Computed properties of Al5P2As2Sb (R3m)

Al5P2As2Sb was modelled from In5P2As2Sb (R3m; itself made from InAs by substitution) by replacing In by Al.

How was it computed?
The geometry is from LDA (VASP, 450 eV cutoff) under symmetry constraints. Values from the machine-learned potential MACE-MPA-0+D3(BJ) follow a separate relaxation.

Computing times, on virtual CPUs of a shared server
Method | k-points | One run
LDA (VASP) | 7×7×7 | 5 min on 1 CPU
MACE-MPA-0+D3(BJ) | n/a | under 1 s on 1 CPU
One run is the wall time to compute the 10-atom cell from scratch, at fixed geometry with those k-points, plus any analysis of its bands, orbitals and charges, which differs between methods.

The formation energy's elemental references include orthorhombic P.

Where are the atoms?
The crystal is trigonal (R3m). Its primitive cell in extended XYZ format, in Å:
10
Lattice="-3.9985 0 0 -1.9992 -3.4628 0 1.9993 1.1543 16.3744" pbc="T T T"
P 0 0 0.166
P -3.998 -2.309 6.495
As -1.999 -1.154 3.319
As 0 0 9.653
Al -1.999 -1.154 0.873
Al -3.998 -2.308 4.133
Al 0 0 7.207
Al -1.999 -1.154 10.464
Al -3.998 -2.308 14.185
Sb -1.999 -1.154 13.095

What does the calculation predict?
Method | Band gap (eV) | Formation energy (eV/atom) | Volume per atom (Å³) | Bulk modulus (GPa)
LDA | 0.16 | −0.412 | 22.67 | n/a
MACE-MPA-0+D3(BJ) | n/a | −0.379 | 22.58 | 87

What is known of its stability?
At 0 K, MACE-MPA-0+D3(BJ) finds no imaginary vibration in a supercell of 40 atoms.